Relaxed structures: SrRuFeGe2

In SrRuFeGe2, a fraction x of the Ru atoms was replaced by Ir. Every composition used one cell of 10 atoms with 2 of these sites, and the atoms and the lattice relaxed.

SrRuFeGe2 (F222), spin-polarized, relaxed in r2SCAN (our DFT code):
{"group": "F222", "cell": {"a": 5.747, "b": 5.751, "c": 11.339}, "sites": [["Fe", "4c", 0.25, 0.25, 0.25], ["Ge", "8g", 0, 0, 0.3713], ["Ru", "4d", 0.25, 0.25, 0.75], ["Sr", "4a", 0, 0, 0]]}

SrRuFeGe2 (F222), spin-polarized, relaxed in PBEsol (our DFT code):
{"group": "F222", "cell": {"a": 5.786, "b": 5.787, "c": 10.767}, "sites": [["Fe", "4c", 0.25, 0.25, 0.25], ["Ge", "8g", 0, 0, 0.3677], ["Ru", "4d", 0.25, 0.25, 0.75], ["Sr", "4a", 0, 0, 0]]}

SrRuFeGe2 (F222), spin-polarized, relaxed in BEEF-vdW (VASP):
{"group": "F222", "cell": {"a": 5.862, "b": 5.865, "c": 11.127}, "sites": [["Fe", "4d", 0.25, 0.25, 0.75], ["Ge", "8g", 0, 0, 0.3687], ["Ru", "4c", 0.25, 0.25, 0.25], ["Sr", "4a", 0, 0, 0]]}

SrRuFeGe2 (F222), spin-polarized, relaxed in HSE06 (our DFT code):
{"group": "F222", "cell": {"a": 5.735, "b": 5.737, "c": 11.375}, "sites": [["Fe", "4d", 0.25, 0.25, 0.75], ["Ge", "8g", 0, 0, 0.3752], ["Ru", "4c", 0.25, 0.25, 0.25], ["Sr", "4a", 0, 0, 0]]}

Sr2IrRuFe2Ge4 (C222), spin-polarized, relaxed in BEEF-vdW (VASP):
{"group": "C222", "cell": {"a": 5.902, "b": 10.953, "c": 5.908}, "sites": [["Fe", "2a", 0, 0, 0], ["Fe", "2c", 0, 0.5, 0.5], ["Ge", "8l", 0.2478, 0.1171, 0.2525], ["Ir", "2b", 0, 0.5, 0], ["Ru", "2d", 0, 0, 0.5], ["Sr", "4k", 0.25, 0.25, 0.7521]]}

Sr2IrRuFe2Ge4 (C222), spin-polarized, relaxed in HSE06 (our DFT code) (doubtful: the cells may be in different spin or electronic states, so their differences needn't come from the stated change):
{"group": "C222", "cell": {"a": 5.801, "b": 11.204, "c": 5.794}, "sites": [["Fe", "2a", 0, 0, 0], ["Fe", "2c", 0, 0.5, 0.5], ["Ge", "8l", 0.2472, 0.1263, 0.2528], ["Ir", "2b", 0, 0.5, 0], ["Ru", "2d", 0, 0, 0.5], ["Sr", "4k", 0.25, 0.25, 0.7526]]}

SrIrFeGe2 (I-4m2), spin-polarized, relaxed in r2SCAN (our DFT code):
{"group": "I-4m2", "cell": {"a": 4.16, "c": 10.912}, "sites": [["Fe", "2c", 0, 0.5, 0.25], ["Ge", "4e", 0, 0, 0.3709], ["Ir", "2d", 0, 0.5, 0.75], ["Sr", "2a", 0, 0, 0]]}

SrIrFeGe2 (started in I-4m2), spin-polarized, relaxed in PBEsol (our DFT code):
{"group": "F222", "cell": {"a": 5.837, "b": 5.839, "c": 10.525}, "sites": [["Fe", "4c", 0.25, 0.25, 0.25], ["Ge", "8g", 0, 0, 0.366], ["Ir", "4d", 0.25, 0.25, 0.75], ["Sr", "4a", 0, 0, 0]]}

SrIrFeGe2 (started in I-4m2), spin-polarized, relaxed in BEEF-vdW (VASP) (doubtful):
{"group": "F222", "cell": {"a": 5.931, "b": 5.936, "c": 10.814}, "sites": [["Fe", "4d", 0.25, 0.25, 0.75], ["Ge", "8g", 0, 0, 0.3659], ["Ir", "4c", 0.25, 0.25, 0.25], ["Sr", "4a", 0, 0, 0]]}

SrIrFeGe2 (started in I-4m2), spin-polarized, relaxed in HSE06 (our DFT code) (doubtful: the cells may be in different spin or electronic states, so their differences needn't come from the stated change):
{"group": "F222", "cell": {"a": 5.963, "b": 5.975, "c": 10.744}, "sites": [["Fe", "4c", 0.25, 0.25, 0.25], ["Ge", "8g", 0, 0, 0.3685], ["Ir", "4d", 0.25, 0.25, 0.75], ["Sr", "4a", 0, 0, 0]]}
